Relaxed structures: TaS2

In TaS2, one Ta atom in 9 was replaced by Cu, Ru or Pt. All runs used one cell of 27 atoms, in which the atoms and the lattice relaxed.

Cu substituting for Ta in TaS2 (P-3m1), 1 in 9, relaxed in r2SCAN+rVV10 (doubtful: the result may have an error that comes from the set-up or the analysis):
27
Lattice="-5.1213 3.0077 -5.8854 -5.0763 -2.9298 5.8857 -0.045 5.9399 5.8869" pbc="T T T"
S -5.123 6.833 -1.607
S -5.16 1.023 -1.461
S -1.757 1.087 -1.506
S -3.428 4.001 -1.468
S -8.59 1.057 -1.424
S -6.882 4.028 -1.449
Ta -5.147 3.017 -0.056
Ta -6.961 0.068 0.022
Ta -3.324 0.074 -0.047
Ta -1.692 2.925 -0.003
Ta -3.482 6.025 -0.002
Cu -4.861 8.413 -0.001
S -6.85 2.048 1.494
S -3.458 2.031 1.471
S -5.172 4.997 1.466
S -5.112 1.077 4.409
S -6.824 4.045 4.416
S -3.43 4.024 4.387
Ta -3.483 -0.018 5.927
Ta -5.121 3.033 5.937
Ta -1.66 3.13 5.859
S -6.832 2.036 7.349
S -3.387 2.046 7.341
S -5.128 5.04 7.331
S -1.703 5.034 7.307
S -5.145 -0.869 7.386
S -8.436 4.919 7.49

Cu substituting for Ta in TaS2 (P-3m1), 1 in 9, relaxed in rVV10 (doubtful: the result may have an error that comes from the set-up or the analysis):
27
Lattice="-5.1882 3.0542 -5.8784 -5.1361 -2.9668 5.8771 -0.0496 6.0183 5.8766" pbc="T T T"
S -5.189 6.914 -1.641
S -5.23 1.039 -1.478
S -1.782 1.109 -1.527
S -6.972 4.088 -1.465
S -3.473 4.056 -1.489
S -8.705 1.081 -1.444
Ta -3.365 0.083 -0.051
Ta -5.216 3.062 -0.063
Ta -7.062 0.076 0.019
Ta -1.714 2.964 -0.003
Ta -3.527 6.104 -0.004
Cu -4.916 8.508 -0.005
S -6.941 2.079 1.51
S -3.505 2.063 1.488
S -5.242 5.068 1.482
S -5.175 1.097 4.382
S -6.909 4.104 4.387
S -3.471 4.081 4.359
Ta -3.53 -0.014 5.922
Ta -5.185 3.078 5.932
Ta -1.676 3.184 5.852
S -3.427 2.08 7.348
S -5.195 5.113 7.334
S -1.725 5.109 7.314
S -5.21 -0.871 7.398
S -6.917 2.067 7.358
S -8.534 4.982 7.509

Ru substituting for Ta in TaS2 (P-3m1), 1 in 9, relaxed in r2SCAN+rVV10:
27
Lattice="-5.0465 2.9041 -5.9628 -5.0507 -2.9156 5.9612 0.0078 5.8231 5.9636" pbc="T T T"
S -8.401 0.981 -1.611
S -5.072 0.947 -1.48
S -1.619 0.91 -1.465
S -6.766 3.882 -1.48
S -5.072 6.889 -1.465
S -3.337 3.905 -1.436
Ta -6.908 0.005 0.01
Ru -9.905 0.111 0.019
Ta -1.623 2.788 0.023
Ta -5.033 2.926 -0.014
Ta -3.448 5.947 0.024
S -6.751 1.933 1.517
S -3.398 1.92 1.521
S -5.087 4.844 1.521
S -3.415 3.86 4.444
S -5.077 0.95 4.476
S -6.767 3.876 4.476
Ta -3.453 -0.142 5.972
Ta -5.046 2.918 6
Ta -1.719 2.911 5.97
Ta -3.389 5.803 5.97
S -6.783 1.915 7.433
S -1.584 4.917 7.377
S -3.37 1.918 7.466
S -5.074 4.87 7.466
S -5.042 -0.992 7.565
S -8.429 4.876 7.566

Ru substituting for Ta in TaS2 (P-3m1), 1 in 9, relaxed in rVV10:
27
Lattice="-5.1101 2.9378 -5.9496 -5.1141 -2.9532 5.9461 0.0113 5.8936 5.949" pbc="T T T"
S -8.492 0.998 -1.642
S -1.644 0.914 -1.479
S -5.135 0.96 -1.509
S -6.846 3.924 -1.51
S -5.141 6.971 -1.479
S -3.375 3.952 -1.444
Ta -6.992 0.009 0.009
Ru -10.014 0.12 0.019
Ta -8.599 2.792 0.009
Ta -1.628 2.811 0.022
Ta -5.099 2.957 -0.013
Ta -3.49 6.035 0.022
S -3.438 1.938 1.536
S -6.832 1.956 1.544
S -5.151 4.905 1.536
S -5.137 0.956 4.44
S -6.85 3.923 4.441
S -3.461 3.902 4.396
Ta -1.764 2.923 5.955
Ta -5.102 2.954 5.985
Ta -3.459 5.861 5.955
S -6.869 1.935 7.426
S -1.601 4.976 7.354
S -3.415 1.941 7.482
S -5.137 4.922 7.48
S -5.097 -0.997 7.582
S -8.522 4.935 7.581

Pt substituting for Ta in TaS2 (P-3m1), 1 in 9, relaxed in r2SCAN+rVV10:
{"group": "R-3m", "cell": {"a": 10.201, "c": 17.614}, "sites": [["Pt", "3a", 0, 0, 0], ["S", "18h", 0.1095, 0.2189, 0.2422], ["S", "18h", 0.1095, 0.2189, 0.5828], ["S", "18h", 0.1103, 0.5551, 0.5897], ["Ta", "6c", 0, 0, 0.3299], ["Ta", "18f", 0, 0.3486, 0]]}

Pt substituting for Ta in TaS2 (P-3m1), 1 in 9, relaxed in rVV10:
{"group": "R-3m", "cell": {"a": 10.331, "c": 17.601}, "sites": [["Pt", "3a", 0, 0, 0], ["S", "18h", 0.109, 0.5545, 0.5883], ["S", "18h", 0.1094, 0.2189, 0.2409], ["S", "18h", 0.1097, 0.2193, 0.5816], ["Ta", "6c", 0, 0, 0.3302], ["Ta", "18f", 0, 0.3486, 0]]}
